Relaxed structures: KRbU2O6

One point defect at a time was put into KRbU2O6: Rb vacancy; U vacancy. The perfect cell has 40 atoms. In each cell the atoms and the lattice relaxed.

KRbU2O6 (Fm-3m), spin-polarized, relaxed in LDA+U:
{"group": "Fm-3m", "cell": {"a": 8.567}, "sites": [["K", "4a", 0, 0, 0], ["O", "24d", 0, 0.25, 0.25], ["Rb", "4b", 0, 0, 0.5], ["U", "8c", 0.25, 0.25, 0.25]]}

A neutral Rb vacancy in KRbU2O6 (Fm-3m), 40-atom cell, spin-polarized, relaxed in PBEsol:
{"group": "Pm-3m", "cell": {"a": 8.551}, "sites": [["K", "1a", 0, 0, 0], ["K", "3c", 0, 0.5, 0.5], ["O", "12i", 0, 0.2498, 0.2498], ["O", "12j", 0.2456, 0.2456, 0.5], ["Rb", "3d", 0, 0, 0.5], ["U", "8g", 0.2513, 0.2513, 0.2513]]}

A neutral Rb vacancy in KRbU2O6 (Fm-3m), 40-atom cell, spin-polarized, relaxed in r2SCAN:
{"group": "Pm-3m", "cell": {"a": 8.589}, "sites": [["K", "1a", 0, 0, 0], ["K", "3c", 0, 0.5, 0.5], ["O", "12i", 0, 0.2499, 0.2499], ["O", "12j", 0.2458, 0.2458, 0.5], ["Rb", "3d", 0, 0, 0.5], ["U", "8g", 0.2514, 0.2514, 0.2514]]}
